Relaxed structures: Cu2FeSiTe4

Biaxial strain was applied to Cu2FeSiTe4 in the (001) plane. Positive strain is tensile. Indices refer to the conventional cell of the ordered crystal (Fmm2). The atoms and the rest of the lattice relaxed, so that the only stress is the imposed one.

Cu2FeSiTe4 (Fmm2), -1.6% biaxial strain in the (001) plane, spin-polarized, relaxed in PBEsol (GPAW):
{"group": "Fmm2", "cell": {"a": 8.176, "b": 8.201, "c": 11.936}, "sites": [["Cu", "8b", 0.25, 0.25, 0.25], ["Fe", "4a", 0, 0, 0.001], ["Si", "4a", 0, 0, 0.4995], ["Te", "8c", 0, 0.2476, 0.1267], ["Te", "8d", 0.2455, 0, 0.8731]]}

Cu2FeSiTe4 (Fmm2), -0.8% biaxial strain in the (001) plane, spin-polarized, relaxed in PBEsol (GPAW):
{"group": "Amm2", "cell": {"a": 8.268, "b": 8.243, "c": 11.824}, "sites": [["Cu", "8f", 0.2501, 0.25, 0.75], ["Fe", "2a", 0, 0, 0.001], ["Fe", "2b", 0.5, 0, 0.501], ["Si", "2a", 0, 0, 0.4995], ["Si", "2b", 0.5, 0, 0.9995], ["Te", "4c", 0.248, 0, 0.127], ["Te", "4c", 0.2522, 0, 0.6269], ["Te", "4d", 0, 0.2461, 0.8727], ["Te", "4e", 0.5, 0.2459, 0.3728]]}

Cu2FeSiTe4 (Fmm2), +0.8% biaxial strain in the (001) plane, spin-polarized, relaxed in PBEsol (GPAW):
{"group": "Fmm2", "cell": {"a": 8.376, "b": 8.401, "c": 11.6}, "sites": [["Cu", "8b", 0.25, 0.25, 0.25], ["Fe", "4a", 0, 0, 0.0009], ["Si", "4a", 0, 0, 0.4995], ["Te", "8c", 0, 0.2487, 0.1275], ["Te", "8d", 0.2471, 0, 0.8723]]}

Cu2FeSiTe4 (Fmm2), +1.6% biaxial strain in the (001) plane, spin-polarized, relaxed in PBEsol (GPAW):
{"group": "Fmm2", "cell": {"a": 8.442, "b": 8.468, "c": 11.486}, "sites": [["Cu", "8b", 0.25, 0.25, 0.25], ["Fe", "4a", 0, 0, 0.0009], ["Si", "4a", 0, 0, 0.4996], ["Te", "8c", 0, 0.249, 0.1278], ["Te", "8d", 0.2476, 0, 0.872]]}

Cu2FeSiTe4 (Fmm2), +1.6% biaxial strain in the (001) plane, other dimensions held, spin-polarized, relaxed in PBEsol (GPAW):
{"group": "Fmm2", "cell": {"a": 8.442, "b": 8.468, "c": 11.713}, "sites": [["Cu", "8b", 0.25, 0.25, 0.25], ["Fe", "4a", 0, 0, 0.0008], ["Si", "4a", 0, 0, 0.4996], ["Te", "8c", 0, 0.249, 0.1274], ["Te", "8d", 0.2477, 0, 0.8724]]}
